Relaxed structures: Fe3Co2PtNi6

The amount of Ag in Fe3Co2PtNi6 was varied, by putting it in place of one Ni atom (site 2 of 6) in cells of 36 and 12 atoms. In each cell the atoms and the lattice relaxed.

Fe3Co2PtNi6 (P3m1), spin-polarized, relaxed in PBEsol:
{"group": "P3m1", "cell": {"a": 2.521, "c": 24.358}, "sites": [["Co", "1b", "1/3", "2/3", 0.9127], ["Co", "1c", "2/3", "1/3", 0.5855], ["Fe", "1a", 0, 0, 0.9959], ["Fe", "1b", "1/3", "2/3", 0.6688], ["Fe", "1c", "2/3", "1/3", 0.3414], ["Ni", "1a", 0, 0, 0.5051], ["Ni", "1a", 0, 0, 0.7501], ["Ni", "1b", "1/3", "2/3", 0.1585], ["Ni", "1b", "1/3", "2/3", 0.4229], ["Ni", "1c", "2/3", "1/3", 0.077], ["Ni", "1c", "2/3", "1/3", 0.8323], ["Pt", "1a", 0, 0, 0.2499]]}

Ag substituting for Ni (site 2 of 6) in Fe3Co2PtNi6 (P3m1), 5.56% Ag, spin-polarized, relaxed in r2SCAN:
{"group": "P31m", "cell": {"a": 4.424, "c": 24.797}, "sites": [["Ag", "1a", 0, 0, 0.7532], ["Co", "3c", 0, 0.331, 0.9148], ["Co", "3c", 0, 0.6676, 0.5812], ["Fe", "1a", 0, 0, 0.9994], ["Fe", "2b", "1/3", "2/3", 0.9988], ["Fe", "3c", 0, 0.3395, 0.6657], ["Fe", "3c", 0, 0.6667, 0.3402], ["Ni", "1a", 0, 0, 0.5021], ["Ni", "2b", "1/3", "2/3", 0.5022], ["Ni", "2b", "1/3", "2/3", 0.7495], ["Ni", "3c", 0, 0.3331, 0.1595], ["Ni", "3c", 0, 0.3334, 0.4213], ["Ni", "3c", 0, 0.6515, 0.836], ["Ni", "3c", 0, 0.6664, 0.0796], ["Pt", "1a", 0, 0, 0.2497], ["Pt", "2b", "1/3", "2/3", 0.2496]]}

Ag substituting for Ni (site 2 of 6) in Fe3Co2PtNi6 (P3m1), 5.56% Ag, spin-polarized, relaxed in PBEsol:
{"group": "P31m", "cell": {"a": 4.39, "c": 24.477}, "sites": [["Ag", "1a", 0, 0, 0.7521], ["Co", "3c", 0, 0.3311, 0.9155], ["Co", "3c", 0, 0.6672, 0.5826], ["Fe", "1a", 0, 0, 0.9983], ["Fe", "2b", "1/3", "2/3", 0.998], ["Fe", "3c", 0, 0.3405, 0.6651], ["Fe", "3c", 0, 0.6667, 0.3404], ["Ni", "1a", 0, 0, 0.5029], ["Ni", "2b", "1/3", "2/3", 0.503], ["Ni", "2b", "1/3", "2/3", 0.7492], ["Ni", "3c", 0, 0.3333, 0.1594], ["Ni", "3c", 0, 0.3334, 0.4213], ["Ni", "3c", 0, 0.655, 0.836], ["Ni", "3c", 0, 0.6665, 0.0786], ["Pt", "1a", 0, 0, 0.2499], ["Pt", "2b", "1/3", "2/3", 0.2499]]}

Ag substituting for Ni (site 2 of 6) in Fe3Co2PtNi6 (P3m1), 16.7% Ag, spin-polarized, relaxed in r2SCAN:
12
Lattice="2.5869 0 0 -1.2934 2.2403 0 0 0 25.0512" pbc="T T T"
Fe 0 0 0.08
Ni 1.293 0.747 2.058
Ni 0 1.494 4.025
Pt 0 0 6.242
Fe 1.293 0.747 8.471
Ni 0 1.494 10.464
Ni 0 0 12.457
Co 1.293 0.747 14.397
Fe 0 1.494 16.474
Ag 0 0 18.862
Ni 1.293 0.747 21.161
Co 0 1.494 23.09

Ag substituting for Ni (site 2 of 6) in Fe3Co2PtNi6 (P3m1), 16.7% Ag, spin-polarized, relaxed in PBEsol:
12
Lattice="2.5609 0 0 -1.2804 2.2178 0 0 0 24.7565" pbc="T T T"
Fe 0 0 0.054
Ni 1.28 0.739 2.011
Ni 0 1.479 3.978
Pt 0 0 6.182
Fe 1.28 0.739 8.387
Ni 0 1.479 10.355
Ni 0 0 12.342
Co 1.28 0.739 14.279
Fe 0 1.479 16.272
Ag 0 0 18.609
Ni 1.28 0.739 20.885
Co 0 1.479 22.808
